Orthorhombic SrHfBi2Sb2 from first principles

The starting structure is that of SmSb2 (Cmce), with Sm replaced by equal parts of Sr and Hf and half of the Sb replaced by Bi in one ordered arrangement.

The geometry is from PBEsol (VASP, 450 eV cutoff) under symmetry constraints. Values from the machine-learned potential PET-MAD-S 1.6 follow a separate relaxation.

Computing times, on virtual CPUs of a shared server
Method | k-points | One run
PBEsol (VASP) | 2×7×7 | 3.3 min on 6 CPUs
PET-MAD-S 1.6 | n/a | under 1 s on 1 CPU
One run is the wall time to compute the 12-atom cell from scratch, at fixed geometry with those k-points, plus any analysis of its bands, orbitals and charges, which differs between methods.

The density of states is a broadened average over interpolated bands, and can be 20% or more from the value at the Fermi level itself.

The crystal is orthorhombic (Aem2). Its primitive cell in extended XYZ format, in Å:
12
Lattice="0 0 18.6327 -4.3382 0.0002 0 0.0874 -4.3373 0" pbc="T T T"
Sr -2.925 -0.771 12.039
Sr -0.712 -2.94 6.593
Sb -0.743 -0.758 9.316
Sb -2.869 -2.927 9.316
Sb -2.928 -0.774 5.181
Sb -0.715 -2.943 13.451
Hf -3.486 -1.343 2.381
Hf -1.273 -3.512 16.251
Bi -1.43 -1.459 0
Bi -3.555 -3.627 0
Bi -3.541 -1.4 15.545
Bi -1.328 -3.569 3.088

Property | PBEsol | PET-MAD-S 1.6
Formation energy (eV/atom) | −0.318 | −0.381
Volume per atom (Å³) | 29.22 | 30.09
Density of states within 0.4 eV of E_F (states/eV per atom) | 0.52 | n/a

It has no band gap in PBEsol, and the states at the Fermi level are mainly Sb p and Hf d.

At 0 K, PET-MAD-S 1.6 finds it unstable, with imaginary vibration at the zone centre (down to 120i cm⁻¹).